Cubic Hf2RuCu from first principles

This crystal was built from Hf2FeCu (Fm-3m) by replacing Fe by Ru.

How was it computed?
r2SCAN: meta-GGA DFT (our DFT code), gave the structure
HSE06: hybrid DFT (our DFT code), relaxed for itself
PBEsol: plane-wave DFT (our DFT code), relaxed for itself
PBEsol+SOC: plane-wave DFT (VASP), at the r2SCAN geometry

Computing times, on virtual CPUs of a shared AMD EPYC server
Method | k-points | One run
r2SCAN (our DFT code) | 10×10×10 | 32 s on 1 CPU
r2SCAN (VASP) | 10×10×10 | not given
PBEsol (our DFT code) | 10×10×10 | 18 s on 1 CPU
PBEsol+SOC (VASP) | 10×10×10 | not given
HLE17 (VASP) | 10×10×10 | not given
r2SCAN+rVV10 (our DFT code) | 10×10×10 | 20 s on 1 CPU
sX-LDA (VASP) | 8×8×8 | not given
HSE06 (our DFT code) | 8×8×8 | 33 s on 4 CPUs
RPA@PBEsol (VASP) | n/a | not given
One run is the wall time to compute the 4-atom cell from scratch, at fixed geometry with those k-points, plus any analysis of its bands, orbitals and charges, which differs between methods. sX-LDA (VASP) takes its exact exchange from every second k-point along each axis. The RPA's time for a cell covers about twenty starts of its program, on the primitive cell and several k-meshes, which count as one run.

The Fermi velocity is from interpolated bands, which at times puts it 10 to 20% too low. HSE06 tends to make a metal's bands too wide and its moments too large, so a GGA is often nearer to measurement. The density of states is a broadened average over interpolated bands, and can be 20% or more from the value at the Fermi level itself.

Where are the atoms?
The crystal is cubic (Fm-3m). Its primitive cell in fractional coordinates:
a, b, c = 4.572, 4.572, 4.572 Å; α, β, γ = 60°, 60°, 60°
Ru 0 0 0
Cu 0.5 0.5 0.5
Hf 0.25 0.25 0.25
Hf 0.75 0.75 0.75

What does the calculation predict?
Formation energy (eV/atom): r2SCAN gives −0.428, HSE06 gives −0.476, PBEsol gives −0.380
Volume per atom (Å³): r2SCAN gives 16.89, HSE06 gives 17.02, PBEsol gives 16.54
Bulk modulus (GPa): HSE06 gives 168, PBEsol gives 174
Density of states at E_F (states/eV per atom): r2SCAN gives 0.68, HSE06 gives 0.48, PBEsol gives 0.74, PBEsol+SOC gives 0.75
Shear modulus (GPa): HSE06 gives 57, PBEsol gives 48
Debye temperature from elasticity (K): HSE06 gives 276, PBEsol gives 253
Highest phonon at Γ (cm⁻¹): r2SCAN gives 162, HSE06 gives 162, PBEsol gives 163
Mean Fermi velocity (10⁵ m/s): r2SCAN gives 3.8, HSE06 gives 4.3, PBEsol gives 3.8

It has no band gap in r2SCAN. It has none in sX-LDA or HSE06 either.

What is known of its stability?
At 0 K, r2SCAN finds no imaginary vibration at the zone centre. The RPA's numerical error is about 5 meV per atom in a crystal with a clear gap and 15 in one without (40 in a magnetic metal), or at times three times that, so it doesn't resolve smaller differences. In RPA@PBEsol (VASP), at the r2SCAN geometry and so with some strain energy, this crystal's formation energy from the elements is −0.376 eV/atom.